Relaxed structures: TaWN2

In TaWN2, one Ta atom in 8 was replaced by Sb, Hf or Bi. All runs used one cell of 32 atoms, in which the atoms and the lattice relaxed.

TaWN2 (Cmc21), relaxed in HSE06:
{"group": "Cmc2_1", "cell": {"a": 5.717, "b": 5.774, "c": 5.014}, "sites": [["N", "8b", 0.248, 0.376, 0.6669], ["Ta", "4a", 0, 0.3729, 0.999], ["W", "4a", 0, 0.1274, 0.5006]]}

TaWN2 (Cmc21), relaxed in HSE12s:
{"group": "Cmc2_1", "cell": {"a": 5.701, "b": 5.762, "c": 5.004}, "sites": [["N", "8b", 0.248, 0.3761, 0.6669], ["Ta", "4a", 0, 0.3728, 0.999], ["W", "4a", 0, 0.1273, 0.5005]]}

Sb substituting for Ta in TaWN2 (Cmc21), 1 in 8, relaxed in r2SCAN:
32
Lattice="-5.8131 -0.0031 -5.0477 5.8131 -0.0031 -5.0477 0 -5.8347 5.0441" pbc="T T T"
W -0.004 -0.755 -7.565
N -1.314 -0.787 -5.941
N 1.479 -0.733 -5.885
Ta 0.005 -2.185 -5.06
W -0.028 -5.108 -5.034
W -2.907 -2.263 -5.039
W 2.907 -2.148 -5.014
N -1.494 -5.105 -3.371
N -4.362 -2.2 -3.385
N -1.451 -2.2 -3.385
N 1.452 -2.19 -3.359
N 4.362 -2.19 -3.359
N 1.291 -5.137 -3.291
W -2.907 -3.61 -2.587
Ta -0.006 -3.65 -2.524
W 2.907 -3.592 -2.482
Ta -2.907 -0.773 -2.522
W 0.004 -0.752 -2.517
Ta 2.907 -0.736 -2.531
N -4.498 -3.589 -0.872
N -1.315 -3.589 -0.872
N 1.314 -0.784 -0.894
N 1.442 -3.65 -0.84
N 4.371 -3.65 -0.84
N -1.479 -0.73 -0.838
Sb -2.907 -5.078 -0.028
W 0.028 -5.105 0.014
Ta 2.907 -5.104 -0.017
Ta -0.005 -2.182 -0.012
N 1.494 -5.102 1.677
N -1.291 -5.134 1.757
Ta 0.006 -3.647 2.524

Sb substituting for Ta in TaWN2 (Cmc21), 1 in 8, relaxed in PBEsol:
32
Lattice="-5.7817 -0.002 -5.027 5.7817 -0.002 -5.027 0 -5.8126 5.0247" pbc="T T T"
W -0.006 -0.749 -7.535
N -1.312 -0.784 -5.917
N 1.468 -0.729 -5.861
W -0.025 -5.088 -5.015
W -2.891 -2.254 -5.021
Ta 0.004 -2.176 -5.037
W 2.891 -2.14 -4.999
N -1.483 -5.082 -3.356
N -4.335 -2.189 -3.368
N -1.447 -2.189 -3.368
N 1.291 -5.115 -3.277
N 1.446 -2.179 -3.345
N 4.335 -2.179 -3.345
W -2.891 -3.597 -2.57
Ta -0.006 -3.633 -2.513
W 2.891 -3.581 -2.471
Ta -2.891 -0.761 -2.511
W 0.006 -0.747 -2.508
Ta 2.891 -0.731 -2.52
N -4.466 -3.571 -0.869
N -1.316 -3.571 -0.869
N 1.312 -0.782 -0.89
N 1.435 -3.636 -0.835
N 4.347 -3.636 -0.835
N -1.468 -0.727 -0.834
Sb -2.891 -5.066 -0.019
W 0.025 -5.086 0.012
Ta 2.891 -5.084 -0.014
Ta -0.004 -2.174 -0.01
N 1.483 -5.08 1.671
N -1.291 -5.113 1.75
Ta 0.006 -3.631 2.514

Sb substituting for Ta in TaWN2 (Cmc21), 1 in 8, relaxed in HSE06:
32
Lattice="-5.7778 -0.0035 -5.0333 5.7778 -0.0035 -5.0333 0 -5.8156 5.0293" pbc="T T T"
W -0.001 -0.754 -7.541
N -1.311 -0.789 -5.925
N 1.467 -0.728 -5.867
W -0.028 -5.09 -5.02
W -2.889 -2.247 -5.03
Ta 0.005 -2.18 -5.044
W 2.889 -2.143 -4.999
N -1.483 -5.088 -3.364
N -4.339 -2.191 -3.378
N -1.439 -2.191 -3.378
N 1.292 -5.117 -3.278
N 1.44 -2.184 -3.35
N 4.338 -2.184 -3.35
W -2.889 -3.596 -2.581
Ta -0.005 -3.638 -2.514
W 2.889 -3.586 -2.481
Ta -2.889 -0.778 -2.511
W 0.001 -0.751 -2.508
Ta 2.889 -0.739 -2.523
N -4.467 -3.576 -0.87
N -1.311 -3.576 -0.87
N 1.311 -0.785 -0.891
N 1.432 -3.639 -0.838
N 4.345 -3.639 -0.838
N -1.467 -0.725 -0.833
Sb -2.889 -5.058 -0.034
W 0.028 -5.087 0.013
Ta 2.889 -5.087 -0.015
Ta -0.005 -2.176 -0.011
N 1.483 -5.085 1.669
N -1.292 -5.114 1.755
Ta 0.005 -3.634 2.519

Hf substituting for Ta in TaWN2 (Cmc21), 1 in 8, relaxed in r2SCAN:
32
Lattice="-5.7441 -0.0006 -5.041 5.7441 -0.0006 -5.041 0 -5.8107 5.0403" pbc="T T T"
W -0.002 -0.739 -7.562
N -1.427 -0.738 -5.896
N 1.441 -0.72 -5.879
W -0.003 -5.077 -5.039
W -2.872 -2.19 -5.045
Ta 0.002 -2.169 -5.042
W 2.872 -2.152 -5.039
N -1.448 -5.089 -3.362
N -4.321 -2.181 -3.365
N -1.424 -2.181 -3.365
N 1.42 -2.189 -3.361
N 4.324 -2.189 -3.361
N 1.424 -5.092 -3.342
W -2.872 -3.628 -2.547
Ta -0.002 -3.641 -2.518
W 2.872 -3.638 -2.495
Ta -2.872 -0.743 -2.505
W 0.002 -0.738 -2.521
Ta 2.872 -0.746 -2.534
N -4.331 -3.611 -0.851
N -1.413 -3.611 -0.851
N 1.427 -0.738 -0.855
N 1.416 -3.63 -0.837
N 4.328 -3.63 -0.837
N -1.441 -0.719 -0.838
Hf -2.872 -5.071 -0.002
W 0.003 -5.076 0.002
Ta 2.872 -5.074 0.004
Ta -0.002 -2.168 -0.001
N -1.424 -5.092 1.699
N 1.448 -5.089 1.679
Ta 0.002 -3.641 2.523

Hf substituting for Ta in TaWN2 (Cmc21), 1 in 8, relaxed in PBEsol:
32
Lattice="-5.7177 -0.0005 -5.0179 5.7177 -0.0005 -5.0179 0 -5.7865 5.0174" pbc="T T T"
W -0.002 -0.732 -7.527
N -1.42 -0.736 -5.869
N 1.433 -0.718 -5.852
W -0.002 -5.059 -5.016
W -2.859 -2.183 -5.022
Ta 0.001 -2.161 -5.019
W 2.859 -2.148 -5.016
N -1.439 -5.067 -3.346
N 1.416 -5.07 -3.327
N -4.298 -2.171 -3.349
N -1.42 -2.171 -3.349
N 1.417 -2.178 -3.346
N 4.301 -2.178 -3.346
W -2.859 -3.609 -2.531
Ta -0.002 -3.625 -2.507
W 2.859 -3.62 -2.487
Ta -2.859 -0.737 -2.496
W 0.002 -0.731 -2.509
Ta 2.859 -0.741 -2.521
N 1.42 -0.736 -0.851
N -4.308 -3.596 -0.846
N -1.41 -3.596 -0.846
N 1.413 -3.616 -0.833
N 4.305 -3.616 -0.833
N -1.433 -0.717 -0.834
Hf -2.859 -5.052 -0.003
W 0.002 -5.058 0.002
Ta 2.859 -5.055 0.003
Ta -0.001 -2.161 -0.002
N -1.416 -5.07 1.691
N 1.439 -5.066 1.672
Ta 0.002 -3.624 2.511

Hf substituting for Ta in TaWN2 (Cmc21), 1 in 8, relaxed in HSE06:
32
Lattice="-5.7137 -0.0005 -5.0271 5.7137 -0.0005 -5.0271 0 -5.7927 5.0266" pbc="T T T"
W -0.002 -0.739 -7.542
N -1.419 -0.736 -5.882
N 1.433 -0.715 -5.863
W -0.003 -5.059 -5.025
W -2.857 -2.182 -5.033
Ta 0.003 -2.162 -5.027
W 2.857 -2.142 -5.027
N -1.44 -5.074 -3.353
N -4.298 -2.175 -3.357
N -1.416 -2.175 -3.357
N 1.412 -2.184 -3.352
N 4.302 -2.184 -3.352
N 1.416 -5.077 -3.331
W -2.857 -3.618 -2.543
Ta -0.001 -3.629 -2.51
W 2.857 -3.63 -2.485
Ta -2.857 -0.74 -2.496
W 0.002 -0.739 -2.515
Ta 2.857 -0.744 -2.528
N -4.308 -3.598 -0.85
N -1.406 -3.598 -0.85
N 1.419 -0.736 -0.855
N 1.408 -3.618 -0.834
N 4.305 -3.618 -0.834
N -1.433 -0.715 -0.836
Hf -2.857 -5.055 -0.001
W 0.003 -5.058 0.002
Ta 2.857 -5.059 0.006
Ta -0.003 -2.162 0
N -1.416 -5.076 1.696
N 1.44 -5.074 1.674
Ta 0.001 -3.628 2.518

Bi substituting for Ta in TaWN2 (Cmc21), 1 in 8, relaxed in r2SCAN:
32
Lattice="-5.8285 -0.0042 -5.0645 5.8285 -0.0042 -5.0645 0 -5.8523 5.0596" pbc="T T T"
W -0.004 -0.762 -7.594
N -1.301 -0.805 -5.978
N 1.481 -0.733 -5.899
W -0.042 -5.122 -5.052
W -2.914 -2.292 -5.054
Ta 0.003 -2.19 -5.081
W 2.914 -2.136 -5.028
N -1.498 -5.119 -3.385
N -4.377 -2.206 -3.4
N -1.451 -2.206 -3.4
N 1.451 -2.201 -3.374
N 4.378 -2.201 -3.374
N 1.28 -5.157 -3.284
W -2.914 -3.614 -2.62
Ta 2.914 -0.752 -2.561
Ta -0.005 -3.66 -2.534
W 2.914 -3.593 -2.466
Ta -2.914 -0.792 -2.507
W 0.004 -0.758 -2.529
N -4.534 -3.58 -0.884
N -1.295 -3.58 -0.884
N 1.301 -0.8 -0.914
N 1.443 -3.663 -0.84
N 4.385 -3.663 -0.84
N -1.481 -0.728 -0.834
Bi -2.914 -5.104 -0.014
W 0.042 -5.118 0.012
Ta 2.914 -5.12 -0.014
Ta -0.003 -2.186 -0.017
N 1.498 -5.115 1.679
N -1.28 -5.153 1.781
Ta 0.005 -3.656 2.531

Bi substituting for Ta in TaWN2 (Cmc21), 1 in 8, relaxed in PBEsol:
32
Lattice="-5.7972 -0.0028 -5.0433 5.7972 -0.0028 -5.0433 0 -5.8305 5.0401" pbc="T T T"
W -0.006 -0.757 -7.562
N -1.299 -0.802 -5.953
N 1.471 -0.729 -5.875
Ta 0.003 -2.181 -5.057
W -0.038 -5.104 -5.032
W -2.899 -2.281 -5.036
W 2.899 -2.129 -5.012
N -1.489 -5.097 -3.369
N -4.348 -2.196 -3.383
N -1.449 -2.196 -3.383
N 1.447 -2.19 -3.358
N 4.35 -2.19 -3.358
N 1.276 -5.138 -3.268
W -2.899 -3.6 -2.599
Ta -0.006 -3.644 -2.524
W 2.899 -3.581 -2.455
Ta -2.899 -0.776 -2.5
W 0.006 -0.754 -2.519
Ta 2.899 -0.745 -2.547
N -4.499 -3.562 -0.882
N -1.298 -3.562 -0.882
N 1.299 -0.799 -0.91
N 1.436 -3.65 -0.835
N 4.361 -3.65 -0.835
N -1.471 -0.726 -0.831
Bi -2.899 -5.087 -0.008
W 0.038 -5.101 0.011
Ta 2.899 -5.1 -0.012
Ta -0.003 -2.178 -0.014
N 1.489 -5.094 1.674
N -1.276 -5.135 1.775
Ta 0.006 -3.641 2.52

Bi substituting for Ta in TaWN2 (Cmc21), 1 in 8, relaxed in HSE12s:
32
Lattice="-5.7761 -0.0034 -5.0385 5.7761 -0.0034 -5.0385 0 -5.8204 5.0346" pbc="T T T"
W 0.003 -0.759 -7.55
N -1.3 -0.807 -5.945
N 1.461 -0.724 -5.868
Ta 0.006 -2.178 -5.053
W -0.04 -5.092 -5.029
W -2.888 -2.263 -5.04
W 2.888 -2.126 -5.005
N -1.48 -5.091 -3.368
N -4.343 -2.19 -3.385
N -1.433 -2.19 -3.385
N 1.432 -2.191 -3.357
N 4.344 -2.191 -3.357
N 1.284 -5.122 -3.259
W -2.888 -3.591 -2.603
Ta -0.003 -3.639 -2.517
W 2.888 -3.587 -2.458
Ta -2.888 -0.795 -2.49
W -0.003 -0.756 -2.512
Ta 2.888 -0.754 -2.547
N -4.482 -3.556 -0.883
N -1.294 -3.556 -0.883
N 1.3 -0.803 -0.907
N 1.425 -3.643 -0.835
N 4.351 -3.643 -0.835
N -1.461 -0.72 -0.829
Bi -2.888 -5.072 -0.019
W 0.04 -5.089 0.01
Ta 2.888 -5.089 -0.009
Ta -0.006 -2.175 -0.015
N 1.48 -5.087 1.67
N -1.284 -5.119 1.779
Ta 0.003 -3.635 2.521
